Monoclinic Cs3RbGa4S8 from first principles

Cs3RbGa4S8 was derived from CsGaS2 (C2/c) by replacing 25% of the Cs by Rb in an ordered pattern.

We optimised the atoms and lattice with plane-wave r2SCAN in VASP, keeping the symmetry. We then ran the hybrid r2SCAN0 (VASP) on the result. For comparison we relaxed it with PBE (GPAW).

Computing times, on virtual CPUs of a shared server
Method | k-points | One run
r2SCAN (VASP) | 4×3×3 | not given
r2SCAN (GPAW) | 4×3×3 | 4.5 min on 8 CPUs
PBE (GPAW) | 4×3×3 | 4.6 min on 2 CPUs
r2SCAN0 (VASP) | 2×2×2 | not given
One run is the wall time to compute the 16-atom cell from scratch, at fixed geometry with those k-points, plus any analysis of its bands, orbitals and charges, which differs between methods.

The formation energy's elemental references include the S8 molecule.

The crystal is monoclinic (C2). Its primitive cell in extended XYZ format, in Å:
16
Lattice="-7.4794 0 0.0043 1.4164 -6.0778 5.4344 1.4164 6.0778 5.4344" pbc="T T T"
S -2.323 -1.17 2.167
S -4.582 -1.273 7.664
S -4.902 4.907 5.99
S -1.226 -1.273 5.927
S -3.458 1.221 4.928
S 0.287 -4.847 4.901
S -0.033 1.231 3.251
S -2.351 1.221 8.664
Ga -4.055 -0.043 9.521
Ga -1.753 -0.043 4.07
Ga -2.904 0.018 6.796
Ga -0.581 0.077 1.359
Rb -2.904 -4.363 6.796
Cs 0.836 1.757 6.794
Cs -5.471 -1.749 4.093
Cs -1.754 4.329 4.064

At 0 K, the machine-learned potential PET-OMat-S finds no imaginary vibration at the zone centre.

Property | r2SCAN | r2SCAN0 | PBE
Band gap (eV) | 3.71 | 5.28 | 2.96
Formation energy (eV/atom) | −1.245 | n/a | −1.065
Volume per atom (Å³) | 30.88 | n/a | 32.49
Harmonic-mean electron mass (m_e) | n/a | n/a | 0.334

In r2SCAN the gap is nearly direct in this ordered cell; the valence edge is mainly S p; the conduction edge is mainly S s and Ga s.

A sample of this composition has been made, with a cell that fits C2/c (Friedrich et al., 2017).